In2BP3 (P3m1)

This crystal was modelled from In2AlSb3 (P3m1; itself made from InSb by substitution) by replacing Sb by P, then replacing Al by B.

Structure relaxed by PBEsol in our DFT code. Relaxed separately: the machine-learned potential PET-OMAD-S.

Computing times, on virtual CPUs of a shared Intel Xeon (Granite Rapids) server
Method | k-points | One run
PBEsol (our DFT code) | 12×12×4 | 58 s on 1 CPU
r2SCAN (VASP) | 12×12×4 | not given
PET-OMAD-S | n/a | under 1 s on 1 CPU
One run is the wall time to compute the 6-atom cell from scratch, at fixed geometry with those k-points, plus any analysis of its bands, orbitals and charges, which differs between methods.

A machine-learned potential finds that this structure, once disturbed, distorts and gains at least 103 meV per atom. The density of states is a broadened average over interpolated bands, and can be 20% or more from the value at the Fermi level itself. The formation energy's elemental references include orthorhombic P.

The crystal is trigonal (P3m1). Its primitive cell in fractional coordinates:
a, b, c = 3.839, 3.839, 9.678 Å; α, β, γ = 90°, 90°, 120°
B 0.3333 0.6667 0.3421
In 0 0 0.0212
In 0.6667 0.3333 0.6527
P 0 0 0.2823
P 0.3333 0.6667 0.5419
P 0.6667 0.3333 0.9098

Property | PBEsol | PET-OMAD-S
Formation energy (eV/atom) | 0.106 | 0.105
Volume per atom (Å³) | 20.59 | 20.54
Bulk modulus (GPa) | 78 | 75
Density of states at E_F (states/eV per atom) | 0.03 | n/a
Shear modulus (GPa) | 31 | 31

It has no band gap in PBEsol, and the states at the Fermi level are mainly P p.

At 0 K, PET-OMAD-S finds no imaginary vibration in a supercell of 24 atoms. In PBEsol it is unstable against its elements.